Relaxed structures: NbMoS2Se2

One point defect at a time was put into NbMoS2Se2: S-on-Se antisite; Mo-on-Nb antisite; Mo vacancy. The perfect cell has 24 atoms. Its lattice was held, and the atoms relaxed.

NbMoS2Se2 (P-6m2), relaxed in rev-vdW-DF2 (Quantum ESPRESSO):
{"group": "P-6m2", "cell": {"a": 3.316, "c": 12.553}, "sites": [["Mo", "1c", "1/3", "2/3", 0], ["Nb", "1f", "2/3", "1/3", 0.5], ["S", "2h", "1/3", "2/3", 0.3747], ["Se", "2i", "2/3", "1/3", 0.1323]]}

A neutral S-on-Se antisite in NbMoS2Se2 (P-6m2), 24-atom cell, relaxed in r2SCAN+D3(BJ) (VASP):
{"group": "P3m1", "cell": {"a": 6.635, "c": 12.507}, "sites": [["Mo", "1c", "2/3", "1/3", 0.0018], ["Mo", "3d", 0.1649, 0.3298, 0.0017], ["Nb", "1a", 0, 0, 0.4995], ["Nb", "3d", 0.01, 0.505, 0.4994], ["S", "1a", 0, 0, 0.1204], ["S", "1c", "2/3", "1/3", 0.3783], ["S", "1c", "2/3", "1/3", 0.6208], ["S", "3d", 0.1654, 0.3308, 0.3742], ["S", "3d", 0.1655, 0.331, 0.6247], ["Se", "1a", 0, 0, 0.8674], ["Se", "3d", 0, 0.5, 0.1336], ["Se", "3d", 0.0003, 0.5001, 0.8702]]}

A neutral S-on-Se antisite in NbMoS2Se2 (P-6m2), 24-atom cell, relaxed in rev-vdW-DF2 (Quantum ESPRESSO):
{"group": "P3m1", "cell": {"a": 6.631, "c": 12.553}, "sites": [["Mo", "1c", "2/3", "1/3", 0.0017], ["Mo", "3d", 0.1649, 0.3299, 0.0017], ["Nb", "1a", 0, 0, 0.4995], ["Nb", "3d", 0.001, 0.5005, 0.4995], ["S", "1a", 0, 0, 0.1213], ["S", "1c", "2/3", "1/3", 0.3746], ["S", "1c", "2/3", "1/3", 0.6246], ["S", "3d", 0.1665, 0.333, 0.374], ["S", "3d", 0.1666, 0.3332, 0.6249], ["Se", "1a", 0, 0, 0.867], ["Se", "3d", 0.0001, 0.5, 0.1339], ["Se", "3d", 0.0004, 0.5002, 0.8698]]}

A neutral Mo-on-Nb antisite in NbMoS2Se2 (P-6m2), 24-atom cell, relaxed in r2SCAN+D3(BJ) (VASP):
{"group": "P-6m2", "cell": {"a": 6.635, "c": 12.507}, "sites": [["Mo", "1c", "1/3", "2/3", 0], ["Mo", "1f", "2/3", "1/3", 0.5], ["Mo", "3j", 0.3334, 0.1667, 0], ["Nb", "3k", 0.171, 0.3419, 0.5], ["S", "2h", "1/3", "2/3", 0.373], ["S", "6n", 0.3365, 0.1682, 0.3782], ["Se", "2i", "2/3", "1/3", 0.132], ["Se", "6n", 0.1666, 0.3332, 0.1319]]}

A neutral Mo-on-Nb antisite in NbMoS2Se2 (P-6m2), 24-atom cell, relaxed in rev-vdW-DF2 (Quantum ESPRESSO):
{"group": "P-6m2", "cell": {"a": 6.631, "c": 12.553}, "sites": [["Mo", "1b", 0, 0, 0.5], ["Mo", "1e", "2/3", "1/3", 0], ["Mo", "3j", 0.1666, 0.3333, 0], ["Nb", "3k", 0.5029, 0.0058, 0.5], ["S", "2i", "2/3", "1/3", 0.3731], ["S", "6n", 0.1647, 0.3293, 0.377], ["Se", "2g", 0, 0, 0.1323], ["Se", "6n", 0, 0.5, 0.1323]]}

A neutral Mo vacancy in NbMoS2Se2 (P-6m2), 24-atom cell, relaxed in rev-vdW-DF2 (Quantum ESPRESSO):
{"group": "P-6m2", "cell": {"a": 6.631, "c": 12.553}, "sites": [["Mo", "3j", 0.5012, 0.0023, 0], ["Nb", "1d", "1/3", "2/3", 0.5], ["Nb", "3k", 0.3348, 0.1674, 0.5], ["S", "2g", 0, 0, 0.3755], ["S", "6n", 0.0005, 0.5003, 0.3745], ["Se", "2h", "1/3", "2/3", 0.1321], ["Se", "6n", 0.3337, 0.1669, 0.1306]]}
